Relaxed structures: Hf2TaSnS8

One point defect at a time was put into Hf2TaSnS8: S vacancy (site 7 of 8); Sn-on-Hf antisite (site 1 of 2). The perfect cell has 48 atoms. Its lattice was held, and the atoms relaxed.

A neutral S vacancy (site 7 of 8) in Hf2TaSnS8 (P3m1), 48-atom cell, relaxed in r2SCAN+D3(BJ):
{"group": "P3m1", "cell": {"a": 7.144, "c": 23.585}, "sites": [["Hf", "1a", 0, 0, 0.0022], ["Hf", "1a", 0, 0, 0.7516], ["Hf", "3d", 0, 0.5, 0.7515], ["Hf", "3d", 0.0011, 0.5005, 0.0014], ["S", "1b", "1/3", "2/3", 0.3093], ["S", "1b", "1/3", "2/3", 0.5609], ["S", "1b", "1/3", "2/3", 0.8136], ["S", "1c", "2/3", "1/3", 0.1885], ["S", "1c", "2/3", "1/3", 0.4343], ["S", "1c", "2/3", "1/3", 0.6897], ["S", "1c", "2/3", "1/3", 0.9398], ["S", "3d", 0.1658, 0.3316, 0.9409], ["S", "3d", 0.1666, 0.3333, 0.4343], ["S", "3d", 0.1667, 0.3334, 0.6896], ["S", "3d", 0.1677, 0.3354, 0.1879], ["S", "3d", 0.332, 0.166, 0.3089], ["S", "3d", 0.3333, 0.1666, 0.8137], ["S", "3d", 0.3334, 0.1667, 0.5609], ["S", "3d", 0.3361, 0.1681, 0.0643], ["Sn", "1a", 0, 0, 0.4976], ["Sn", "3d", 0, 0.5, 0.4976], ["Ta", "1a", 0, 0, 0.2477], ["Ta", "3d", 0.5001, 0.0003, 0.2489]]}

A neutral S vacancy (site 7 of 8) in Hf2TaSnS8 (P3m1), 48-atom cell, relaxed in rVV10:
{"group": "P3m1", "cell": {"a": 7.245, "c": 23.476}, "sites": [["Hf", "1c", "2/3", "1/3", 0.0034], ["Hf", "1c", "2/3", "1/3", 0.7516], ["Hf", "3d", 0.1666, 0.3333, 0.7516], ["Hf", "3d", 0.1677, 0.3354, 0.0009], ["S", "1a", 0, 0, 0.3102], ["S", "1a", 0, 0, 0.5628], ["S", "1a", 0, 0, 0.8146], ["S", "1b", "1/3", "2/3", 0.1874], ["S", "1b", "1/3", "2/3", 0.4324], ["S", "1b", "1/3", "2/3", 0.6889], ["S", "1b", "1/3", "2/3", 0.9391], ["S", "3d", 0.0001, 0.5, 0.5628], ["S", "3d", 0.0029, 0.5014, 0.0653], ["S", "3d", 0.3306, 0.1653, 0.1867], ["S", "3d", 0.3334, 0.1667, 0.9403], ["S", "3d", 0.3334, 0.1667, 0.6888], ["S", "3d", 0.3335, 0.1667, 0.4325], ["S", "3d", 0.5, 0, 0.8147], ["S", "3d", 0.5008, 0.0017, 0.3097], ["Sn", "1c", "2/3", "1/3", 0.4977], ["Sn", "3d", 0.1667, 0.3333, 0.4977], ["Ta", "1c", "2/3", "1/3", 0.2472], ["Ta", "3d", 0.1669, 0.3338, 0.2488]]}

A neutral Sn-on-Hf antisite (site 1 of 2) in Hf2TaSnS8 (P3m1), 48-atom cell, relaxed in r2SCAN+D3(BJ):
{"group": "P3m1", "cell": {"a": 7.144, "c": 23.585}, "sites": [["Hf", "1a", 0, 0, 0.7507], ["Hf", "3d", 0.0001, 0.5, 0.002], ["Hf", "3d", 0.5001, 0.0001, 0.7506], ["S", "1b", "1/3", "2/3", 0.0641], ["S", "1b", "1/3", "2/3", 0.3101], ["S", "1b", "1/3", "2/3", 0.5609], ["S", "1b", "1/3", "2/3", 0.8126], ["S", "1c", "2/3", "1/3", 0.1892], ["S", "1c", "2/3", "1/3", 0.4344], ["S", "1c", "2/3", "1/3", 0.6886], ["S", "1c", "2/3", "1/3", 0.9401], ["S", "3d", 0.1666, 0.3333, 0.1893], ["S", "3d", 0.1667, 0.3333, 0.4344], ["S", "3d", 0.1667, 0.3334, 0.6886], ["S", "3d", 0.1681, 0.3362, 0.9394], ["S", "3d", 0.3333, 0.1667, 0.5609], ["S", "3d", 0.3334, 0.1667, 0.8125], ["S", "3d", 0.3334, 0.1667, 0.3101], ["S", "3d", 0.3366, 0.1683, 0.0649], ["Sn", "1a", 0, 0, 0.0022], ["Sn", "1a", 0, 0, 0.4977], ["Sn", "3d", 0, 0.5, 0.4977], ["Ta", "1a", 0, 0, 0.2497], ["Ta", "3d", 0.0002, 0.5001, 0.2496]]}

A neutral Sn-on-Hf antisite (site 1 of 2) in Hf2TaSnS8 (P3m1), 48-atom cell, relaxed in rVV10:
{"group": "P3m1", "cell": {"a": 7.245, "c": 23.476}, "sites": [["Hf", "1a", 0, 0, 0.7507], ["Hf", "3d", 0.0002, 0.5001, 0.0018], ["Hf", "3d", 0.5001, 0.0001, 0.7507], ["S", "1b", "1/3", "2/3", 0.0652], ["S", "1b", "1/3", "2/3", 0.311], ["S", "1b", "1/3", "2/3", 0.5628], ["S", "1b", "1/3", "2/3", 0.8135], ["S", "1c", "2/3", "1/3", 0.1881], ["S", "1c", "2/3", "1/3", 0.4325], ["S", "1c", "2/3", "1/3", 0.6877], ["S", "1c", "2/3", "1/3", 0.939], ["S", "3d", 0.1666, 0.3332, 0.1882], ["S", "3d", 0.1667, 0.3333, 0.4325], ["S", "3d", 0.1667, 0.3334, 0.6877], ["S", "3d", 0.1695, 0.339, 0.9382], ["S", "3d", 0.3333, 0.1667, 0.5628], ["S", "3d", 0.3334, 0.1667, 0.8134], ["S", "3d", 0.3334, 0.1667, 0.311], ["S", "3d", 0.3402, 0.1701, 0.0662], ["Sn", "1a", 0, 0, 0.0025], ["Sn", "1a", 0, 0, 0.4978], ["Sn", "3d", 0, 0.5, 0.4978], ["Ta", "1a", 0, 0, 0.2496], ["Ta", "3d", 0.0002, 0.5001, 0.2495]]}
